Relaxed structures: Zr7C2N5

One point defect at a time was put into Zr7C2N5: N vacancy (site 1 of 3); Zr vacancy (site 3 of 4); Zr vacancy (site 4 of 4). The perfect cell has 42 atoms. Its lattice was held, and the atoms relaxed.

A neutral N vacancy (site 1 of 3) in Zr7C2N5 (C2/m), 42-atom cell, relaxed in r2SCAN:
{"group": "C2/m", "cell": {"a": 5.667, "b": 9.815, "c": 18.766, "beta": 95.78}, "sites": [["C", "4i", 0.1417, 0, 0.425], ["C", "8j", 0.1416, 0.3333, 0.4247], ["N", "4g", 0, 0.3332, 0], ["N", "4i", 0.0758, 0.5, 0.7192], ["N", "4i", 0.2162, 0.5, 0.1424], ["N", "8j", 0.0716, 0.1652, 0.7192], ["N", "8j", 0.2132, 0.1658, 0.1424], ["Zr", "2d", 0, 0.5, 0.5], ["Zr", "4h", 0, 0.1665, 0.5], ["Zr", "4i", 0.0699, 0, 0.2099], ["Zr", "4i", 0.1324, 0.5, 0.9284], ["Zr", "4i", 0.2143, 0, 0.6429], ["Zr", "8j", 0.0702, 0.3334, 0.2101], ["Zr", "8j", 0.1478, 0.1717, 0.9284], ["Zr", "8j", 0.2143, 0.3333, 0.6429]]}

A neutral N vacancy (site 1 of 3) in Zr7C2N5 (C2/m), 42-atom cell, relaxed in PBEsol:
{"group": "C2/m", "cell": {"a": 5.624, "b": 9.741, "c": 18.61, "beta": 95.78}, "sites": [["C", "4i", 0.1418, 0, 0.4254], ["C", "8j", 0.1417, 0.3333, 0.4252], ["N", "4g", 0, 0.3332, 0], ["N", "4i", 0.0755, 0.5, 0.7188], ["N", "4i", 0.2161, 0.5, 0.1418], ["N", "8j", 0.0716, 0.1654, 0.7187], ["N", "8j", 0.2129, 0.1657, 0.1419], ["Zr", "2d", 0, 0.5, 0.5], ["Zr", "4h", 0, 0.1665, 0.5], ["Zr", "4i", 0.0698, 0, 0.2099], ["Zr", "4i", 0.1307, 0.5, 0.9281], ["Zr", "4i", 0.2145, 0, 0.6435], ["Zr", "8j", 0.0704, 0.3334, 0.2107], ["Zr", "8j", 0.1485, 0.1725, 0.9281], ["Zr", "8j", 0.2145, 0.3333, 0.6434]]}

A neutral Zr vacancy (site 3 of 4) in Zr7C2N5 (C2/m), 42-atom cell, relaxed in r2SCAN:
41
Lattice="0 5.6667 0 4.9075 2.8334 0 -1.6358 -0.9445 -18.6711" pbc="T T T"
N 1.638 4.723 -18.668
Zr -0.002 3.777 -17.372
Zr 3.272 3.781 -17.372
Zr 1.639 6.61 -17.372
N 0 0 -16.028
N 1.636 2.833 -16.028
N 3.272 5.667 -16.031
Zr -0.036 1.911 -14.658
Zr 1.673 4.744 -14.658
Zr 3.272 7.513 -14.658
N 1.55 0.994 -13.558
N 3.272 3.679 -13.558
N 0.087 3.828 -13.558
Zr 1.635 2.835 -11.961
Zr 0.001 5.666 -11.961
C 0.105 1.829 -10.684
C 3.272 2.01 -10.684
C 1.531 4.662 -10.683
Zr -0.025 3.764 -9.367
Zr 3.271 3.806 -9.367
Zr 1.66 6.597 -9.367
C 3.271 5.666 -7.954
C 0 0 -7.918
C 1.635 2.833 -7.918
Zr 0.009 1.883 -6.653
Zr 3.271 1.9 -6.653
Zr 1.626 4.716 -6.653
N -0.003 3.776 -5.245
N 3.271 3.781 -5.246
N 1.638 6.61 -5.246
Zr 0 0 -3.934
Zr 1.636 2.834 -3.934
Zr 3.271 5.667 -3.94
N -0.001 1.888 -2.636
N 3.271 1.888 -2.636
N 1.638 4.723 -2.636
Zr -0.001 3.777 -1.32
Zr 3.271 3.779 -1.308
Zr 1.637 6.61 -1.308
N 1.634 2.835 0.001
N 0 5.664 0.001

A neutral Zr vacancy (site 3 of 4) in Zr7C2N5 (C2/m), 42-atom cell, relaxed in PBEsol:
41
Lattice="0 5.624 0 4.8705 2.812 0 -1.6235 -0.9373 -18.5155" pbc="T T T"
N -0.002 1.876 -18.513
N -1.623 4.685 -18.513
N 1.625 4.688 -18.511
Zr -0.003 3.748 -17.218
Zr 3.247 3.753 -17.219
Zr 1.626 6.56 -17.219
N 0 0 -15.887
N 1.624 2.812 -15.887
N 3.248 5.624 -15.899
Zr -0.038 1.898 -14.537
Zr 1.663 4.71 -14.536
Zr 3.248 7.454 -14.537
N 1.545 0.983 -13.419
N 3.247 3.659 -13.419
N 0.08 3.795 -13.418
Zr 1.623 2.813 -11.887
Zr 0.001 5.623 -11.887
C 0.09 1.823 -10.598
C 3.247 1.978 -10.598
C 1.534 4.635 -10.597
Zr -0.021 3.737 -9.29
Zr 3.247 3.774 -9.29
Zr 1.645 6.549 -9.29
C 0 0 -7.866
C 1.623 2.812 -7.866
C 3.246 5.624 -7.898
Zr 0.009 1.869 -6.592
Zr 3.246 1.885 -6.592
Zr 1.614 4.681 -6.592
N -0.003 3.748 -5.211
N 3.247 3.752 -5.213
N 1.626 6.56 -5.213
Zr 0 0 -3.904
Zr 1.624 2.812 -3.904
Zr 3.247 5.624 -3.91
N -0.001 1.874 -2.613
N 3.246 1.874 -2.613
N 1.625 4.688 -2.613
Zr 0 3.749 -1.309
Zr 3.247 3.75 -1.299
Zr 1.624 6.561 -1.299

A neutral Zr vacancy (site 4 of 4) in Zr7C2N5 (C2/m), 42-atom cell, relaxed in r2SCAN:
{"group": "C2/m", "cell": {"a": 5.667, "b": 9.815, "c": 18.766, "beta": 95.78}, "sites": [["C", "4i", 0.1209, 0.5, 0.4216], ["C", "8j", 0.1502, 0.1764, 0.4215], ["N", "2b", 0, 0.5, 0], ["N", "4g", 0, 0.1668, 0], ["N", "4i", 0.0736, 0, 0.7202], ["N", "4i", 0.2133, 0, 0.1415], ["N", "8j", 0.0739, 0.3334, 0.7214], ["N", "8j", 0.2141, 0.3336, 0.1415], ["Zr", "4h", 0, 0.3335, 0.5], ["Zr", "4i", 0.0692, 0.5, 0.211], ["Zr", "4i", 0.1433, 0, 0.9296], ["Zr", "4i", 0.2213, 0.5, 0.6405], ["Zr", "8j", 0.0708, 0.1672, 0.2109], ["Zr", "8j", 0.1432, 0.3334, 0.9293], ["Zr", "8j", 0.2095, 0.1627, 0.6404]]}

A neutral Zr vacancy (site 4 of 4) in Zr7C2N5 (C2/m), 42-atom cell, relaxed in PBEsol:
{"group": "C2/m", "cell": {"a": 5.624, "b": 9.741, "c": 18.61, "beta": 95.78}, "sites": [["C", "4i", 0.1231, 0.5, 0.4223], ["C", "8j", 0.1494, 0.1754, 0.4223], ["N", "2b", 0, 0.5, 0], ["N", "4g", 0, 0.1668, 0], ["N", "4i", 0.0734, 0, 0.7194], ["N", "4i", 0.2133, 0, 0.1416], ["N", "8j", 0.0736, 0.3334, 0.7205], ["N", "8j", 0.2141, 0.3336, 0.1416], ["Zr", "4h", 0, 0.3335, 0.5], ["Zr", "4i", 0.0694, 0.5, 0.2113], ["Zr", "4i", 0.1434, 0, 0.9296], ["Zr", "4i", 0.221, 0.5, 0.6412], ["Zr", "8j", 0.0709, 0.1672, 0.2113], ["Zr", "8j", 0.1431, 0.3334, 0.9293], ["Zr", "8j", 0.2099, 0.163, 0.6411]]}
